Relaxed structures: Au4Cu2Ga

In Au4Cu2Ga, every Au atom was replaced by Zn or Ag. Each began in the structure of Au4Cu2Ga, and the atoms and the lattice relaxed within its symmetry.

Au4Cu2Ga (I4/mmm), relaxed in PBEsol:
{"group": "I4/mmm", "cell": {"a": 5.82, "c": 6.665}, "sites": [["Au", "8f", 0.25, 0.25, 0.25], ["Cu", "4c", 0, 0.5, 0], ["Ga", "2a", 0, 0, 0]]}

Zn4Cu2Ga (I4/mmm), unstable to distortion according to a learned potential, relaxed in PBEsol:
{"group": "I4/mmm", "cell": {"a": 5.983, "c": 5.602}, "sites": [["Cu", "4c", 0, 0.5, 0], ["Ga", "2a", 0, 0, 0], ["Zn", "8f", 0.25, 0.25, 0.25]]}

Ag4Cu2Ga (I4/mmm), unstable to distortion according to a learned potential, relaxed in PBEsol:
{"group": "I4/mmm", "cell": {"a": 5.704, "c": 6.917}, "sites": [["Ag", "8f", 0.25, 0.25, 0.25], ["Cu", "4c", 0, 0.5, 0], ["Ga", "2a", 0, 0, 0]]}

Zn4Cu2Ga (I4/mmm), held on the lattice of Au4Cu2Ga, relaxed in r2SCAN:
{"group": "I4/mmm", "cell": {"a": 5.846, "c": 6.75}, "sites": [["Cu", "4c", 0, 0.5, 0], ["Ga", "2a", 0, 0, 0], ["Zn", "8f", 0.25, 0.25, 0.25]]}

Zn4Cu2Ga (I4/mmm), held on the lattice of Au4Cu2Ga, relaxed in PBEsol:
{"group": "I4/mmm", "cell": {"a": 5.82, "c": 6.665}, "sites": [["Cu", "4c", 0, 0.5, 0], ["Ga", "2a", 0, 0, 0], ["Zn", "8f", 0.25, 0.25, 0.25]]}
